Relaxed structures: Au5Sn

In Au5Sn, one Sn atom in 4 was replaced by Cd, In or Sb. All runs used one cell of 24 atoms, in which the atoms and the lattice relaxed.

Cd substituting for Sn in Au5Sn (R32), 1 in 4, relaxed in r2SCAN (VASP):
{"group": "R32", "cell": {"a": 10.2, "c": 14.635}, "sites": [["Au", "6c", 0, 0, 0.3305], ["Au", "9e", 0, 0.1639, 0.5], ["Au", "9e", 0, 0.6624, 0.5], ["Au", "18f", 0.0003, 0.1676, 0.8339], ["Au", "18f", 0.003, 0.5012, 0.6698], ["Cd", "3a", 0, 0, 0], ["Sn", "9d", 0, 0.5, 0]]}

Cd substituting for Sn in Au5Sn (R32), 1 in 4, relaxed in PBE (SIESTA):
{"group": "R32", "cell": {"a": 10.29, "c": 14.6}, "sites": [["Au", "6c", 0, 0, 0.3308], ["Au", "9e", 0, 0.1641, 0.5], ["Au", "9e", 0, 0.664, 0.5], ["Au", "18f", 0.0026, 0.1684, 0.8341], ["Au", "18f", 0.0033, 0.5015, 0.6693], ["Cd", "3a", 0, 0, 0], ["Sn", "9d", 0, 0.4995, 0]]}

In substituting for Sn in Au5Sn (R32), 1 in 4, relaxed in r2SCAN (VASP):
{"group": "R32", "cell": {"a": 10.178, "c": 14.731}, "sites": [["Au", "6c", 0, 0, 0.33], ["Au", "9e", 0, 0.1642, 0.5], ["Au", "9e", 0, 0.6632, 0.5], ["Au", "18f", 0, 0.1675, 0.1663], ["Au", "18f", 0.0021, 0.5009, 0.6698], ["In", "3a", 0, 0, 0], ["Sn", "9d", 0, 0.4998, 0]]}

In substituting for Sn in Au5Sn (R32), 1 in 4, relaxed in PBE (SIESTA):
{"group": "R32", "cell": {"a": 10.288, "c": 14.671}, "sites": [["Au", "6c", 0, 0, 0.3305], ["Au", "9e", 0, 0.1639, 0.5], ["Au", "9e", 0, 0.6637, 0.5], ["Au", "18f", 0.0016, 0.5009, 0.6697], ["Au", "18f", 0.0024, 0.1688, 0.8338], ["In", "3a", 0, 0, 0], ["Sn", "9d", 0, 0.4994, 0]]}

Sb substituting for Sn in Au5Sn (R32), 1 in 4, relaxed in r2SCAN (VASP):
{"group": "R32", "cell": {"a": 10.258, "c": 14.592}, "sites": [["Au", "6c", 0, 0, 0.3306], ["Au", "9e", 0, 0.164, 0.5], ["Au", "9e", 0, 0.6633, 0.5], ["Au", "18f", 0.0014, 0.5004, 0.33], ["Au", "18f", 0.0022, 0.1697, 0.8324], ["Sb", "3a", 0, 0, 0], ["Sn", "9d", 0, 0.5008, 0]]}

Sb substituting for Sn in Au5Sn (R32), 1 in 4, relaxed in PBE (SIESTA):
{"group": "R32", "cell": {"a": 10.323, "c": 14.647}, "sites": [["Au", "6c", 0, 0, 0.3304], ["Au", "9e", 0, 0.1635, 0.5], ["Au", "9e", 0, 0.6635, 0.5], ["Au", "18f", 0.0011, 0.5003, 0.3302], ["Au", "18f", 0.0031, 0.1702, 0.8327], ["Sb", "3a", 0, 0, 0], ["Sn", "9d", 0, 0.5006, 0]]}
